Relaxed structures: Ba2ZnO3

In Ba2ZnO3, every Zn atom was replaced by Ca or Cd. Each began in the structure of Ba2ZnO3, and the atoms and the lattice relaxed within its symmetry.

Ba2CaO3 (C2/c), relaxed in r2SCAN:
{"group": "C2/c", "cell": {"a": 6.363, "b": 11.86, "c": 12.97, "beta": 94.79}, "sites": [["Ba", "8f", 0.2206, 0.1165, 0.4196], ["Ba", "8f", 0.2309, 0.2059, 0.8573], ["Ca", "8f", 0.227, 0.4974, 0.3406], ["O", "4e", 0, 0.0158, 0.75], ["O", "4e", 0, 0.3871, 0.75], ["O", "8f", 0.1356, 0.3231, 0.3843], ["O", "8f", 0.1765, 0.1097, 0.0284]]}

Ba2CaO3 (C2/c), relaxed in PBEsol:
{"group": "C2/c", "cell": {"a": 6.32, "b": 11.743, "c": 12.883, "beta": 95.16}, "sites": [["Ba", "8f", 0.2203, 0.1181, 0.4186], ["Ba", "8f", 0.2296, 0.2044, 0.8588], ["Ca", "8f", 0.2269, 0.4979, 0.3407], ["O", "4e", 0, 0.0169, 0.75], ["O", "4e", 0, 0.385, 0.75], ["O", "8f", 0.1321, 0.3244, 0.3873], ["O", "8f", 0.1719, 0.1117, 0.0296]]}

Ba2CdO3 (C2/c), relaxed in r2SCAN:
{"group": "C2/c", "cell": {"a": 6.127, "b": 11.781, "c": 12.805, "beta": 94.17}, "sites": [["Ba", "8f", 0.2213, 0.1062, 0.4229], ["Ba", "8f", 0.2299, 0.208, 0.8503], ["Cd", "8f", 0.213, 0.4943, 0.3393], ["O", "4e", 0, 0.0182, 0.75], ["O", "4e", 0, 0.3832, 0.75], ["O", "8f", 0.159, 0.3174, 0.3746], ["O", "8f", 0.2016, 0.1035, 0.0257]]}

Ba2CdO3 (C2/c), relaxed in PBEsol:
{"group": "C2/c", "cell": {"a": 6.093, "b": 11.655, "c": 12.665, "beta": 94.18}, "sites": [["Ba", "8f", 0.2191, 0.1061, 0.4228], ["Ba", "8f", 0.2303, 0.2076, 0.8502], ["Cd", "8f", 0.2116, 0.4946, 0.3394], ["O", "4e", 0, 0.0203, 0.75], ["O", "4e", 0, 0.3808, 0.75], ["O", "8f", 0.1567, 0.3171, 0.3757], ["O", "8f", 0.1973, 0.1042, 0.0252]]}

Ba2CdO3 (C2/c), held on the lattice of Ba2ZnO3, relaxed in r2SCAN:
{"group": "C2/c", "cell": {"a": 5.851, "b": 11.376, "c": 12.585, "beta": 93.3}, "sites": [["Ba", "8f", 0.2263, 0.2082, 0.8483], ["Ba", "8f", 0.2284, 0.1045, 0.423], ["Cd", "8f", 0.2065, 0.4933, 0.3406], ["O", "4e", 0, 0.0091, 0.75], ["O", "4e", 0, 0.3803, 0.75], ["O", "8f", 0.1695, 0.3131, 0.3721], ["O", "8f", 0.2143, 0.1046, 0.0243]]}
